Computed properties of Mn3Co4 (R-3m)

This crystal was derived from Fe3Co4 (R-3m; itself made from Co by substitution) by replacing Fe by Mn.

The DFT code relaxed the cell in LDA, with the DFT code's soft PAW datasets, plane waves to 420 eV, Gaussian smearing of 0.1 eV. A copy was also relaxed with the machine-learned potential PET-OMat-S.

Computing times, on virtual CPUs of a shared Intel Xeon (Granite Rapids) server
Method | k-points | One run
LDA | 17×17×17 | 86 s on 6 CPUs
r2SCAN | 17×17×17 | 3.3 min on 2 CPUs
PET-OMat-S | n/a | under 1 s on 1 CPU
One run is the wall time to compute the 7-atom cell from scratch, at fixed geometry with those k-points, plus any analysis of its bands, orbitals and charges, which differs between methods.

The density of states is a broadened average over interpolated bands, and can be 20% or more from the value at the Fermi level itself. The properties listed below are for a state with no moment on Co or Mn. The formation energy's elemental references include antiferromagnetic fcc Mn.

data_Mn3Co4
_symmetry_space_group_name_H-M 'R-3m'
_symmetry_Int_Tables_number 166
_cell_length_a 2.393
_cell_length_b 2.393
_cell_length_c 41.348
_cell_angle_alpha 90
_cell_angle_beta 90
_cell_angle_gamma 120
loop_
_atom_site_label
_atom_site_fract_x
_atom_site_fract_y
_atom_site_fract_z
Mn1 0 0 0.071
Mn2 0 0 0.5
Co1 0 0 0.2144
Co2 0 0 0.3577

Property | LDA | PET-OMat-S
Formation energy (eV/atom) | −0.003 | 0.066
Volume per atom (Å³) | 9.76 | 10.30
Bulk modulus (GPa) | n/a | 186
Density of states at E_F (states/eV per atom) | 1.56 | n/a

It has no band gap in LDA, and the states at the Fermi level are mainly Co d and Mn d. The force field MEAM disagrees on the volume per atom, giving 11.44 Å³.

At 0 K, PET-OMat-S finds no imaginary vibration at the zone centre.